Relaxed structures: LaMnAl2

In LaMnAl2, every Al atom was replaced by Mg, Si or Ga. Each began in the structure of LaMnAl2, and the atoms and the lattice relaxed within its symmetry.

LaMnSi2 (P4/mmm), relaxed in PBEsol (VASP):
{"group": "P4/mmm", "cell": {"a": 3.01, "c": 7.006}, "sites": [["La", "1a", 0, 0, 0], ["Mn", "1b", 0, 0, 0.5], ["Si", "2h", 0.5, 0.5, 0.3233]]}

LaMnMg2 (P4/mmm), held on the lattice of LaMnAl2, spin-polarized, relaxed in PBEsol (VASP):
{"group": "P4/mmm", "cell": {"a": 3.05, "c": 7.638}, "sites": [["La", "1a", 0, 0, 0], ["Mg", "2h", 0.5, 0.5, 0.3065], ["Mn", "1b", 0, 0, 0.5]]}
